Crystal record: Mg4NdNi (Cmmm)

The starting structure is that of Mg4TbCu (Cmmm), with Tb replaced by Nd, and Cu replaced by Ni.

Method
VASP relaxed the atoms and the lattice in PBE, with PBE PAW potentials (Mg, Ni_pv, Nd_3), a 520 eV cutoff, Gaussian smearing of 0.1 eV and 3×3×7 k-points along the computed cell's own vectors. The spins are collinear and spin–orbit coupling is left out, so no moment has an orbital part. An atom's moment is the part within a sphere round it, so the atoms' moments needn't add up to the cell's.

Computing times, on virtual CPUs of a shared server
Method | k-points | Work | Runs | Total CPU time
PBE (VASP) | 3×3×7 | 1 cell of 24 atoms, relaxed | 6 | 4.4 h
A total includes any relaxation, mostly from another method's geometry, and further runs for band edges, spin states, other properties or references, whose cells and meshes can differ.

The 4f electrons of Nd are frozen in the core, as in Nd³⁺, so no computed moment includes theirs. By Hund's rules the free ion has 3.27 μB, from spin and orbit together, and a crystal's field can lower that. The PBE formation energy is against the pure elements, each relaxed by the same method, and has no fitted corrections. In a test on known compounds, such values lay typically 0.05 eV per atom from measured enthalpies, and over 0.18 in one case of ten. It doesn't show whether the crystal is stable against other compounds.

Structure
The crystal is orthorhombic (Cmmm). Its 24-atom cell in fractional coordinates:
a, b, c = 12.122, 12.122, 3.939 Å; α, β, γ = 90°, 90°, 112.45°
Mg 0.3773 0.8658 0.5
Mg 0.1342 0.6227 0.5
Mg 0.1668 0.8332 0
Mg 0.8332 0.1668 0
Mg 0.9511 0.7874 0.5
Mg 0.8658 0.3773 0.5
Mg 0.923 0.5861 0
Mg 0.2126 0.0489 0.5
Mg 0.6227 0.1342 0.5
Mg 0.5 0.5 0.5
Mg 0.7874 0.9511 0.5
Mg 0.0489 0.2126 0.5
Mg 0.5861 0.923 0
Mg 0.4139 0.077 0
Mg 0.077 0.4139 0
Mg 0 0 0
Ni 0.446 0.2321 0.5
Ni 0.2321 0.446 0.5
Ni 0.554 0.7679 0.5
Ni 0.7679 0.554 0.5
Nd 0.3017 0.3017 0
Nd 0.6983 0.6983 0
Nd 0.3681 0.6319 0
Nd 0.6319 0.3681 0

Spin moments in μB, without the 4f electrons of Nd, in the same order of atoms:
PBE: 0.00 0.00 0.00 0.00 0.00 0.00 0.00 0.00 0.00 0.00 0.00 0.00 0.00 0.00 0.00 0.00 0.00 0.00 0.00 0.00 0.00 0.00 0.00 0.00

Results
Property | Method and value
Net spin moment of the 24-atom cell, without the 4f electrons of Nd | PBE gives 0.00 μB
Formation energy | PBE gives −0.148 eV/atom
Volume | PBE gives 22.29 Å³ per atom

In PBE the state given has no atom with a moment of 0.1 μB or more, and no gap or one of under 0.1 eV. Its spins started with sizes of 1.5 μB on Ni. The crystal was first relaxed from a start with parallel spins, and two other patterns of signs were then tried at that geometry. Both ended with much the same moments as the first. An order that wasn't tried may lie lower. The relaxation kept the symmetry of the atoms and their starting spins. Any distortions of under 0.02 Å were then averaged out.